Relaxed structures: BaPbSn2O6

Biaxial strain was applied to BaPbSn2O6 in the (001) plane. Positive strain is tensile. Indices refer to the conventional cell of the ordered crystal (Amm2). On the cubic axes of the simpler crystal in which Ba and Pb aren't told apart, (001) is of the type {110}. The atoms and the rest of the lattice relaxed, so that the only stress is the imposed one.

BaPbSn2O6 (Amm2), +1% biaxial strain in the (001) plane, relaxed in PBE (VASP):
{"group": "Amm2", "cell": {"a": 8.405, "b": 5.944, "c": 5.889}, "sites": [["Ba", "2b", 0.5, 0, 0.0029], ["O", "2a", 0, 0, 0.5344], ["O", "2b", 0.5, 0, 0.5033], ["O", "8f", 0.2487, 0.239, 0.7675], ["Pb", "2a", 0, 0, 0.9459], ["Sn", "4c", 0.2484, 0, 0.5007]]}

BaPbSn2O6 (Amm2), +2% biaxial strain in the (001) plane, relaxed in PBE (VASP):
{"group": "Amm2", "cell": {"a": 8.488, "b": 6.003, "c": 5.854}, "sites": [["Ba", "2b", 0.5, 0, 0.0019], ["O", "2a", 0, 0, 0.5335], ["O", "2b", 0.5, 0, 0.5022], ["O", "8f", 0.2488, 0.2377, 0.7687], ["Pb", "2a", 0, 0, 0.945], ["Sn", "4c", 0.2485, 0, 0.5003]]}

BaPbSn2O6 (Amm2), +3% biaxial strain in the (001) plane, relaxed in PBE (VASP):
{"group": "Amm2", "cell": {"a": 8.571, "b": 6.062, "c": 5.82}, "sites": [["Ba", "2b", 0.5, 0, 0.0007], ["O", "2a", 0, 0, 0.5326], ["O", "2b", 0.5, 0, 0.501], ["O", "8f", 0.2489, 0.2363, 0.77], ["Pb", "2a", 0, 0, 0.944], ["Sn", "4c", 0.2485, 0, 0.4997]]}

BaPbSn2O6 (Amm2), +3% biaxial strain in the (001) plane, other dimensions held, relaxed in PBE (VASP):
{"group": "Amm2", "cell": {"a": 8.571, "b": 6.062, "c": 5.926}, "sites": [["Ba", "2b", 0.5, 0, 0.0004], ["O", "2a", 0, 0, 0.5347], ["O", "2b", 0.5, 0, 0.5023], ["O", "8f", 0.2493, 0.2363, 0.7708], ["Pb", "2a", 0, 0, 0.9374], ["Sn", "4c", 0.2488, 0, 0.5]]}
